Crystal record: Li4MgCdO4 (C2/m)

Li4MgCdO4 was modelled from Li4HgGeO4 (C2/m; itself made from Na2HgO2 by substitution) by replacing Hg by Mg, then replacing Ge by Cd.

We optimised the atoms and lattice with plane-wave PBEsol in VASP, keeping the symmetry. For comparison we relaxed it with the machine-learned potential MACE-MPA-0.

Computing times, on virtual CPUs of a shared server
Method | k-points | One run
PBEsol (VASP) | 11×7×11 | 2.8 min on 2 CPUs
MACE-MPA-0 | n/a | under 1 s on 1 CPU
One run is the wall time to compute the 10-atom cell from scratch, at fixed geometry with those k-points, plus any analysis of its bands, orbitals and charges, which differs between methods.

An atom moved by 0.9 Å as the cell relaxed, so its bonds may not be those that it was built with. The cell's proportions changed by 77% as it relaxed.

Band gap (eV): PBEsol gives 1.24
Formation energy (eV/atom): PBEsol gives −1.817, MACE-MPA-0 gives −1.852
Volume per atom (Å³): PBEsol gives 10.93, MACE-MPA-0 gives 11.42
Bulk modulus (GPa): MACE-MPA-0 gives 76
Harmonic-mean electron mass (m_e): PBEsol gives 0.459

In PBEsol the gap is indirect; the valence edge is mainly O p.

At 0 K, MACE-MPA-0 finds no imaginary vibration in a supercell of 80 atoms.

The crystal is monoclinic (C2/m). Its primitive cell in fractional coordinates:
a, b, c = 3.587, 6.126, 5.51 Å; α, β, γ = 106.36°, 109°, 90°
Li 0.2796 0.6351 0.5591
Li 0.7253 0.8578 0.4505
Li 0.2747 0.1422 0.5495
Li 0.7204 0.3649 0.4409
O 0.1446 0.3396 0.2891
O 0.8493 0.1921 0.6986
O 0.1507 0.8079 0.3014
O 0.8554 0.6604 0.7109
Cd 0 0 0
Mg 0 0.5 0

Li has 4 O at 1.93 to 2.07 Å; Mg has 4 O at 2.03 to 2.06 Å; Cd has 4 O at 2.17 to 2.23 Å.